Relaxed structures: CaBi2

Films of CaBi2 with (001) faces were cut to different thicknesses. Each has the bulk's composition, and bare surfaces. The in-plane lattice was held at the bulk's, and all atoms relaxed.

CaBi2 (Cmcm), relaxed in r2SCAN (VASP):
{"group": "Cmcm", "cell": {"a": 4.776, "b": 17.428, "c": 4.509}, "sites": [["Bi", "4c", 0, 0.2578, 0.25], ["Bi", "4c", 0, 0.4368, 0.75], ["Ca", "4c", 0, 0.1015, 0.75]]}

The (001) surface of CaBi2 (Cmcm), 4.5 Å film, relaxed in r2SCAN (VASP):
6
Lattice="9.0374 0.0527 0 -1.2892 4.5996 0 0 0 15.2503" pbc="T T F"
Bi 7.877 2.208 6.251
Bi 3.647 3.503 6.618
Ca 1.643 0.461 6.78
Ca 6.105 4.192 8.471
Bi 4.101 1.149 8.632
Bi -0.129 2.444 9

The (001) surface of CaBi2 (Cmcm), 6.8 Å film, relaxed in r2SCAN (VASP):
9
Lattice="9.0374 0.0527 0 -1.2892 4.5996 0 0 0 17.5006" pbc="T T F"
Ca 1.528 0.428 6.36
Bi 7.593 2.128 6.41
Bi 3.32 3.411 6.563
Bi 4.267 1.196 8.75
Bi 0.418 2.598 8.75
Ca 6.044 4.174 8.75
Bi 3.32 3.411 10.938
Ca 1.528 0.428 11.141
Bi 7.593 2.128 11.09

The (001) surface of CaBi2 (Cmcm), 9.0 Å film, relaxed in r2SCAN (VASP):
12
Lattice="9.0374 0.0527 0 -1.2892 4.5996 0 0 0 19.7508" pbc="T T F"
Bi 7.916 2.219 6.405
Ca 1.668 0.468 6.471
Bi 3.603 3.49 6.575
Ca 6.16 4.207 8.451
Bi 4.143 1.161 8.55
Bi 0.505 2.622 8.901
Bi 7.243 2.03 10.849
Bi 3.605 3.491 11.2
Ca 1.588 0.445 11.3
Bi 4.145 1.162 13.176
Bi -0.168 2.433 13.345
Ca 6.08 4.185 13.28

The (001) surface of CaBi2 (Cmcm), 11.3 Å film, relaxed in r2SCAN (VASP):
15
Lattice="9.0374 0.0527 0 -1.2892 4.5996 0 0 0 22.0011" pbc="T T F"
Ca 1.589 0.445 6.445
Bi 7.725 2.165 6.356
Bi 3.279 3.399 6.558
Ca 6.017 4.167 8.512
Bi 4.251 1.192 8.637
Bi 0.345 2.577 8.798
Ca 1.746 0.489 11.001
Bi 7.163 2.008 11.001
Bi 3.532 3.47 11.001
Bi 0.345 2.577 13.203
Bi 4.251 1.192 13.364
Ca 6.017 4.167 13.489
Bi 3.279 3.399 15.443
Ca 1.589 0.445 15.557
Bi 7.725 2.165 15.645
